Relaxed structures: BaGe

In BaGe, every Ba atom was replaced by Ca or Y. Each began in the structure of BaGe, and the atoms and the lattice relaxed within its symmetry.

CaGe (Cmcm), relaxed in LDA:
{"group": "Cmcm", "cell": {"a": 4.431, "b": 10.576, "c": 3.934}, "sites": [["Ca", "4c", 0, 0.137, 0.75], ["Ge", "4c", 0, 0.4238, 0.75]]}

YGe (Cmcm), relaxed in LDA:
{"group": "Cmcm", "cell": {"a": 4.205, "b": 10.517, "c": 3.873}, "sites": [["Ge", "4c", 0, 0.4157, 0.75], ["Y", "4c", 0, 0.1386, 0.75]]}
